NiCo2Ge2 (Pmma)

The starting structure is a calculated one, made by putting other elements into a structure from the Materials Project or the Crystallography Open Database and relaxing it with the learned potential PET-OMat.

Method
Structure relaxed by PBEsol in the program VASP. Also run on that structure: r2SCAN (VASP). Relaxed separately: the machine-learned potential PET-OMat-S.

Computing times, on virtual CPUs of a shared Intel Xeon server
Method | k-points | One run
PBEsol (VASP) | 6×8×5 | 2.8 min on 2 CPUs
r2SCAN (VASP) | 6×8×5 | 5.1 min on 4 CPUs
PET-OMat-S | n/a | under 1 s on 1 CPU
One run is the wall time to compute the 10-atom cell from scratch, at fixed geometry with those k-points, plus any analysis of its bands, orbitals and charges, which differs between methods.

The properties listed below are for a state with no moment on Co or Ni. Optical values are for the mean permittivity over polarisations, from direct transitions, broadened by 0.1 eV or more, and lack excitons, local fields and phonons. They have a k-mesh of their own (8×12×8), which can leave them a few per cent off. Free electrons have Gaussian fillings of 0.2 eV here, and an assumed damping of 0.1 eV. In tests on known metals, the reflectance of orange or red light was typically 5 points off, but up to 30 in coloured ones such as copper and gold. In tests on known crystals, the index and extinction at 193 nm were typically 0.1 off, and at times 0.6. The density of states is a broadened average over interpolated bands, and can be 20% or more from the value at the Fermi level itself.

Properties
Formation energy (eV/atom): PBEsol gives −0.322, PET-OMat-S gives −0.243
Volume per atom (Å³): PBEsol gives 12.14, PET-OMat-S gives 12.67
Reflectance at 589 nm (%): PBEsol gives 49.1, r2SCAN gives 50.9
Refractive index at 589 nm: PBEsol gives 2.58, r2SCAN gives 2.59
Extinction coefficient at 193 nm: PBEsol gives 2.54, r2SCAN gives 2.54
Bulk modulus (GPa): PET-OMat-S gives 173
Density of states at E_F (states/eV per atom): PBEsol gives 0.70, r2SCAN gives 0.63

It has no band gap in PBEsol, and the states at the Fermi level are mainly Co d.

Stability
At 0 K, PET-OMat-S finds no imaginary vibration in a supercell of 80 atoms.

Structure
The crystal is orthorhombic (Pmma). Its primitive cell in extended XYZ format, in Å:
10
Lattice="4.9069 0 0 0 3.7672 0 0 0 6.5684" pbc="T T T"
Co 2.453 0 0
Co 0 0 0
Co 3.68 0 2.2
Co 1.227 0 4.369
Ni 2.453 1.884 3.284
Ni 0 1.884 3.284
Ge 3.68 0 4.526
Ge 1.227 0 2.043
Ge 3.68 1.884 0.852
Ge 1.227 1.884 5.716